Relaxed structures: Cu2CdGeSe4

In Cu2CdGeSe4, one Ge atom in 4 was replaced by Na or Rh. All runs used one cell of 32 atoms, in which the atoms and the lattice relaxed.

Cu2CdGeSe4 (I-42m), relaxed in N12 (VASP):
{"group": "I-42m", "cell": {"a": 5.754, "c": 11.071}, "sites": [["Cd", "2a", 0, 0, 0], ["Cu", "4d", 0, 0.5, 0.25], ["Ge", "2b", 0, 0, 0.5], ["Se", "8i", 0.2307, 0.2307, 0.635]]}

Na substituting for Ge in Cu2CdGeSe4 (I-42m), 1 in 4, relaxed in r2SCAN (our DFT code):
{"group": "I-4m2", "cell": {"a": 8.154, "c": 22.614}, "sites": [["Cd", "4e", 0, 0, 0.2614], ["Cd", "4f", 0, 0.5, 0.5077], ["Cu", "16j", 0.24, 0.2477, 0.8733], ["Ge", "2a", 0, 0, 0], ["Ge", "2c", 0, 0.5, 0.25], ["Ge", "2d", 0, 0.5, 0.75], ["Na", "2b", 0, 0, 0.5], ["Se", "8i", 0, 0.2335, 0.066], ["Se", "8i", 0, 0.2485, 0.5778], ["Se", "8i", 0, 0.2564, 0.8113], ["Se", "8i", 0, 0.2778, 0.3208]]}

Na substituting for Ge in Cu2CdGeSe4 (I-42m), 1 in 4, relaxed in PBEsol (our DFT code):
{"group": "I-4m2", "cell": {"a": 8.088, "c": 22.475}, "sites": [["Cd", "4e", 0, 0, 0.261], ["Cd", "4f", 0, 0.5, 0.5072], ["Cu", "16j", 0.2405, 0.2466, 0.8732], ["Ge", "2a", 0, 0, 0], ["Ge", "2c", 0, 0.5, 0.25], ["Ge", "2d", 0, 0.5, 0.75], ["Na", "2b", 0, 0, 0.5], ["Se", "8i", 0, 0.236, 0.067], ["Se", "8i", 0, 0.2497, 0.5783], ["Se", "8i", 0, 0.2541, 0.8123], ["Se", "8i", 0, 0.2755, 0.3218]]}

Na substituting for Ge in Cu2CdGeSe4 (I-42m), 1 in 4, relaxed in N12 (VASP):
{"group": "I-4m2", "cell": {"a": 8.113, "c": 22.658}, "sites": [["Cd", "4e", 0, 0, 0.2607], ["Cd", "4f", 0, 0.5, 0.5076], ["Cu", "16j", 0.2404, 0.247, 0.8733], ["Ge", "2a", 0, 0, 0], ["Ge", "2c", 0, 0.5, 0.25], ["Ge", "2d", 0, 0.5, 0.75], ["Na", "2b", 0, 0, 0.5], ["Se", "8i", 0, 0.2337, 0.0657], ["Se", "8i", 0, 0.2498, 0.578], ["Se", "8i", 0, 0.2569, 0.8113], ["Se", "8i", 0, 0.2775, 0.3205]]}

Na substituting for Ge in Cu2CdGeSe4 (I-42m), 1 in 4, relaxed in r2SCAN+SOC (our DFT code):
{"group": "I-4m2", "cell": {"a": 8.137, "c": 22.714}, "sites": [["Cd", "4e", 0, 0, 0.2615], ["Cd", "4f", 0, 0.5, 0.5078], ["Cu", "16j", 0.24, 0.2474, 0.8732], ["Ge", "2a", 0, 0, 0], ["Ge", "2c", 0, 0.5, 0.25], ["Ge", "2d", 0, 0.5, 0.75], ["Na", "2b", 0, 0, 0.5], ["Se", "8i", 0, 0.2338, 0.0659], ["Se", "8i", 0, 0.2485, 0.5778], ["Se", "8i", 0, 0.2561, 0.8112], ["Se", "8i", 0, 0.2779, 0.3208]]}

Rh substituting for Ge in Cu2CdGeSe4 (I-42m), 1 in 4, relaxed in r2SCAN (our DFT code):
{"group": "I-4m2", "cell": {"a": 8.163, "c": 22.06}, "sites": [["Cd", "4e", 0, 0, 0.2513], ["Cd", "4f", 0, 0.5, 0.5043], ["Cu", "16j", 0.2467, 0.2518, 0.624], ["Ge", "2a", 0, 0, 0], ["Ge", "2c", 0, 0.5, 0.25], ["Ge", "2d", 0, 0.5, 0.75], ["Rh", "2b", 0, 0, 0.5], ["Se", "8i", 0, 0.2273, 0.5676], ["Se", "8i", 0, 0.2326, 0.0669], ["Se", "8i", 0, 0.2682, 0.8177], ["Se", "8i", 0, 0.2696, 0.3184]]}

Rh substituting for Ge in Cu2CdGeSe4 (I-42m), 1 in 4, relaxed in PBEsol (our DFT code):
{"group": "I-4m2", "cell": {"a": 8.103, "c": 21.91}, "sites": [["Cd", "4e", 0, 0, 0.2505], ["Cd", "4f", 0, 0.5, 0.5046], ["Cu", "16j", 0.2475, 0.2511, 0.624], ["Ge", "2a", 0, 0, 0], ["Ge", "2c", 0, 0.5, 0.25], ["Ge", "2d", 0, 0.5, 0.75], ["Rh", "2b", 0, 0, 0.5], ["Se", "8i", 0, 0.2266, 0.5679], ["Se", "8i", 0, 0.2356, 0.0676], ["Se", "8i", 0, 0.2665, 0.3191], ["Se", "8i", 0, 0.2666, 0.8191]]}

Rh substituting for Ge in Cu2CdGeSe4 (I-42m), 1 in 4, relaxed in N12 (VASP):
{"group": "I-4m2", "cell": {"a": 8.138, "c": 22.034}, "sites": [["Cd", "4e", 0, 0, 0.2508], ["Cd", "4f", 0, 0.5, 0.5038], ["Cu", "16j", 0.247, 0.2516, 0.624], ["Ge", "2a", 0, 0, 0], ["Ge", "2c", 0, 0.5, 0.25], ["Ge", "2d", 0, 0.5, 0.75], ["Rh", "2b", 0, 0, 0.5], ["Se", "8i", 0, 0.2269, 0.5672], ["Se", "8i", 0, 0.2326, 0.0669], ["Se", "8i", 0, 0.2686, 0.8179], ["Se", "8i", 0, 0.2689, 0.3181]]}

Rh substituting for Ge in Cu2CdGeSe4 (I-42m), 1 in 4, relaxed in r2SCAN+SOC (our DFT code):
{"group": "I-4m2", "cell": {"a": 8.162, "c": 22.068}, "sites": [["Cd", "4e", 0, 0, 0.2513], ["Cd", "4f", 0, 0.5, 0.5043], ["Cu", "16j", 0.2467, 0.2519, 0.624], ["Ge", "2a", 0, 0, 0], ["Ge", "2c", 0, 0.5, 0.25], ["Ge", "2d", 0, 0.5, 0.75], ["Rh", "2b", 0, 0, 0.5], ["Se", "8i", 0, 0.2274, 0.5677], ["Se", "8i", 0, 0.2328, 0.0669], ["Se", "8i", 0, 0.2681, 0.8177], ["Se", "8i", 0, 0.2695, 0.3184]]}
